Relaxed structures: Mo3Ru5

The amount of Fe in Mo3Ru5 was varied, by putting it in place of one Mo atom (site 2 of 2) in cells of 32 and 16 atoms. In each cell the atoms and the lattice relaxed.

Mo3Ru5 (P-6m2), relaxed in r2SCAN+rVV10:
{"group": "P-6m2", "cell": {"a": 2.734, "c": 17.505}, "sites": [["Mo", "1e", "2/3", "1/3", 0], ["Mo", "2i", "2/3", "1/3", 0.2532], ["Ru", "1f", "2/3", "1/3", 0.5], ["Ru", "2h", "1/3", "2/3", 0.1263], ["Ru", "2h", "1/3", "2/3", 0.379]]}

Mo3Ru5 (P-6m2), relaxed in HSE06:
{"group": "P-6m2", "cell": {"a": 2.726, "c": 17.399}, "sites": [["Mo", "1e", "2/3", "1/3", 0], ["Mo", "2i", "2/3", "1/3", 0.2535], ["Ru", "1f", "2/3", "1/3", 0.5], ["Ru", "2h", "1/3", "2/3", 0.1263], ["Ru", "2h", "1/3", "2/3", 0.3788]]}

Mo3Ru5 (P-6m2), relaxed in HSEsol:
{"group": "P-6m2", "cell": {"a": 2.709, "c": 17.298}, "sites": [["Mo", "1e", "2/3", "1/3", 0], ["Mo", "2i", "2/3", "1/3", 0.2534], ["Ru", "1f", "2/3", "1/3", 0.5], ["Ru", "2h", "1/3", "2/3", 0.1263], ["Ru", "2h", "1/3", "2/3", 0.3789]]}

Fe substituting for Mo (site 2 of 2) in Mo3Ru5 (P-6m2), 8.33% Fe, relaxed in r2SCAN:
{"group": "P3m1", "cell": {"a": 5.469, "c": 17.432}, "sites": [["Fe", "1a", 0, 0, 0.2551], ["Mo", "1a", 0, 0, 0.7481], ["Mo", "1a", 0, 0, 0.9994], ["Mo", "3d", 0.0005, 0.5003, 0.7465], ["Mo", "3d", 0.5001, 0.0003, 0.0025], ["Mo", "3d", 0.5018, 0.0037, 0.2529], ["Ru", "1a", 0, 0, 0.5003], ["Ru", "1b", "1/3", "2/3", 0.127], ["Ru", "1b", "1/3", "2/3", 0.3792], ["Ru", "1b", "1/3", "2/3", 0.6198], ["Ru", "1b", "1/3", "2/3", 0.8746], ["Ru", "3d", 0.3225, 0.1612, 0.1303], ["Ru", "3d", 0.326, 0.163, 0.3746], ["Ru", "3d", 0.3328, 0.1664, 0.6199], ["Ru", "3d", 0.3349, 0.1674, 0.8746], ["Ru", "3d", 0.5022, 0.0045, 0.4974]]}

Fe substituting for Mo (site 2 of 2) in Mo3Ru5 (P-6m2), 8.33% Fe, relaxed in PBEsol:
{"group": "P3m1", "cell": {"a": 5.443, "c": 17.349}, "sites": [["Fe", "1a", 0, 0, 0.2547], ["Mo", "1a", 0, 0, 0.7481], ["Mo", "1a", 0, 0, 0.9999], ["Mo", "3d", 0.0004, 0.5002, 0.7467], ["Mo", "3d", 0.5001, 0.0002, 0.0024], ["Mo", "3d", 0.5016, 0.0032, 0.2528], ["Ru", "1a", 0, 0, 0.5], ["Ru", "1b", "1/3", "2/3", 0.1271], ["Ru", "1b", "1/3", "2/3", 0.3788], ["Ru", "1b", "1/3", "2/3", 0.62], ["Ru", "1b", "1/3", "2/3", 0.8745], ["Ru", "3d", 0.3243, 0.1622, 0.1299], ["Ru", "3d", 0.3266, 0.1633, 0.3748], ["Ru", "3d", 0.3328, 0.1664, 0.6202], ["Ru", "3d", 0.3344, 0.1672, 0.8747], ["Ru", "3d", 0.5019, 0.0038, 0.4975]]}

Fe substituting for Mo (site 2 of 2) in Mo3Ru5 (P-6m2), 8.33% Fe, relaxed in r2SCAN+rVV10:
{"group": "P3m1", "cell": {"a": 5.455, "c": 17.395}, "sites": [["Fe", "1a", 0, 0, 0.2551], ["Mo", "1a", 0, 0, 0.7481], ["Mo", "1a", 0, 0, 0.9995], ["Mo", "3d", 0.0005, 0.5002, 0.7465], ["Mo", "3d", 0.5001, 0.0003, 0.0024], ["Mo", "3d", 0.5018, 0.0035, 0.2529], ["Ru", "1a", 0, 0, 0.5002], ["Ru", "1b", "1/3", "2/3", 0.127], ["Ru", "1b", "1/3", "2/3", 0.3792], ["Ru", "1b", "1/3", "2/3", 0.6198], ["Ru", "1b", "1/3", "2/3", 0.8745], ["Ru", "3d", 0.3228, 0.1614, 0.1303], ["Ru", "3d", 0.3263, 0.1631, 0.3747], ["Ru", "3d", 0.3327, 0.1664, 0.6199], ["Ru", "3d", 0.3348, 0.1674, 0.8746], ["Ru", "3d", 0.5021, 0.0042, 0.4975]]}

Fe substituting for Mo (site 2 of 2) in Mo3Ru5 (P-6m2), 8.33% Fe, relaxed in HSE06:
{"group": "P3m1", "cell": {"a": 5.436, "c": 17.31}, "sites": [["Fe", "1a", 0, 0, 0.2557], ["Mo", "1a", 0, 0, 0.7481], ["Mo", "1a", 0, 0, 0.9988], ["Mo", "3d", 0.0007, 0.5003, 0.7461], ["Mo", "3d", 0.5002, 0.0004, 0.0025], ["Mo", "3d", 0.5025, 0.005, 0.2532], ["Ru", "1a", 0, 0, 0.5009], ["Ru", "1b", "1/3", "2/3", 0.1271], ["Ru", "1b", "1/3", "2/3", 0.3795], ["Ru", "1b", "1/3", "2/3", 0.6199], ["Ru", "1b", "1/3", "2/3", 0.8746], ["Ru", "3d", 0.3177, 0.1589, 0.1302], ["Ru", "3d", 0.3245, 0.1623, 0.3744], ["Ru", "3d", 0.3322, 0.1661, 0.62], ["Ru", "3d", 0.3362, 0.1681, 0.8745], ["Ru", "3d", 0.5027, 0.0054, 0.4975]]}

Fe substituting for Mo (site 2 of 2) in Mo3Ru5 (P-6m2), 8.33% Fe, relaxed in HSEsol:
{"group": "P3m1", "cell": {"a": 5.402, "c": 17.205}, "sites": [["Fe", "1a", 0, 0, 0.2555], ["Mo", "1a", 0, 0, 0.7481], ["Mo", "1a", 0, 0, 0.999], ["Mo", "3d", 0.0006, 0.5003, 0.7461], ["Mo", "3d", 0.5002, 0.0004, 0.0025], ["Mo", "3d", 0.5023, 0.0046, 0.2532], ["Ru", "1a", 0, 0, 0.5008], ["Ru", "1b", "1/3", "2/3", 0.1271], ["Ru", "1b", "1/3", "2/3", 0.3795], ["Ru", "1b", "1/3", "2/3", 0.6198], ["Ru", "1b", "1/3", "2/3", 0.8747], ["Ru", "3d", 0.3184, 0.1592, 0.1304], ["Ru", "3d", 0.3246, 0.1623, 0.3745], ["Ru", "3d", 0.3322, 0.1661, 0.6199], ["Ru", "3d", 0.3358, 0.1679, 0.8745], ["Ru", "3d", 0.5026, 0.0053, 0.4974]]}

Fe substituting for Mo (site 2 of 2) in Mo3Ru5 (P-6m2), 16.7% Fe, relaxed in r2SCAN:
16
Lattice="2.7273 0 0 -1.3637 2.3619 0 0 0 34.67" pbc="T T T"
Mo 1.364 0.787 0.198
Ru 0 1.575 2.436
Fe 1.364 0.787 4.402
Ru 0 1.575 6.347
Ru 1.364 0.787 8.456
Ru 0 1.575 10.599
Mo 1.364 0.787 12.809
Ru 0 1.575 15.042
Mo 1.364 0.787 17.266
Ru 0 1.575 19.487
Mo 1.364 0.787 21.724
Ru 0 1.575 23.938
Ru 1.364 0.787 26.067
Ru 0 1.575 28.195
Mo 1.364 0.787 30.409
Ru 0 1.575 32.651

Fe substituting for Mo (site 2 of 2) in Mo3Ru5 (P-6m2), 16.7% Fe, relaxed in PBEsol:
16
Lattice="2.714 0 0 -1.357 2.3504 0 0 0 34.5184" pbc="T T T"
Mo 1.357 0.783 0.188
Ru 0 1.567 2.411
Fe 1.357 0.783 4.377
Ru 0 1.567 6.325
Ru 1.357 0.783 8.43
Ru 0 1.567 10.564
Mo 1.357 0.783 12.763
Ru 0 1.567 14.982
Mo 1.357 0.783 17.195
Ru 0 1.567 19.402
Mo 1.357 0.783 21.627
Ru 0 1.567 23.828
Ru 1.357 0.783 25.95
Ru 0 1.567 28.071
Mo 1.357 0.783 30.273
Ru 0 1.567 32.501

Fe substituting for Mo (site 2 of 2) in Mo3Ru5 (P-6m2), 16.7% Fe, relaxed in r2SCAN+rVV10:
16
Lattice="2.7203 0 0 -1.3602 2.3559 0 0 0 34.5928" pbc="T T T"
Mo 1.36 0.785 0.197
Ru 0 1.571 2.429
Fe 1.36 0.785 4.392
Ru 0 1.571 6.332
Ru 1.36 0.785 8.438
Ru 0 1.571 10.576
Mo 1.36 0.785 12.781
Ru 0 1.571 15.009
Mo 1.36 0.785 17.228
Ru 0 1.571 19.444
Mo 1.36 0.785 21.675
Ru 0 1.571 23.884
Ru 1.36 0.785 26.009
Ru 0 1.571 28.132
Mo 1.36 0.785 30.342
Ru 0 1.571 32.577

Fe substituting for Mo (site 2 of 2) in Mo3Ru5 (P-6m2), 16.7% Fe, relaxed in HSE06:
16
Lattice="2.7074 0 0 -1.3537 2.3447 0 0 0 34.4774" pbc="T T T"
Mo 1.354 0.782 0.196
Ru 0 1.563 2.429
Fe 1.354 0.782 4.38
Ru 0 1.563 6.323
Ru 1.354 0.782 8.404
Ru 0 1.563 10.534
Mo 1.354 0.782 12.736
Ru 0 1.563 14.954
Mo 1.354 0.782 17.173
Ru 0 1.563 19.375
Mo 1.354 0.782 21.609
Ru 0 1.563 23.804
Ru 1.354 0.782 25.92
Ru 0 1.563 28.038
Mo 1.354 0.782 30.23
Ru 0 1.563 32.475

Fe substituting for Mo (site 2 of 2) in Mo3Ru5 (P-6m2), 16.7% Fe, relaxed in HSEsol:
16
Lattice="2.6899 0 0 -1.345 2.3296 0 0 0 34.2755" pbc="T T T"
Mo 1.345 0.777 0.198
Ru 0 1.553 2.421
Fe 1.345 0.777 4.355
Ru 0 1.553 6.279
Ru 1.345 0.777 8.353
Ru 0 1.553 10.468
Mo 1.345 0.777 12.658
Ru 0 1.553 14.864
Mo 1.345 0.777 17.07
Ru 0 1.553 19.261
Mo 1.345 0.777 21.483
Ru 0 1.553 23.668
Ru 1.345 0.777 25.769
Ru 0 1.553 27.874
Mo 1.345 0.777 30.056
Ru 0 1.553 32.288
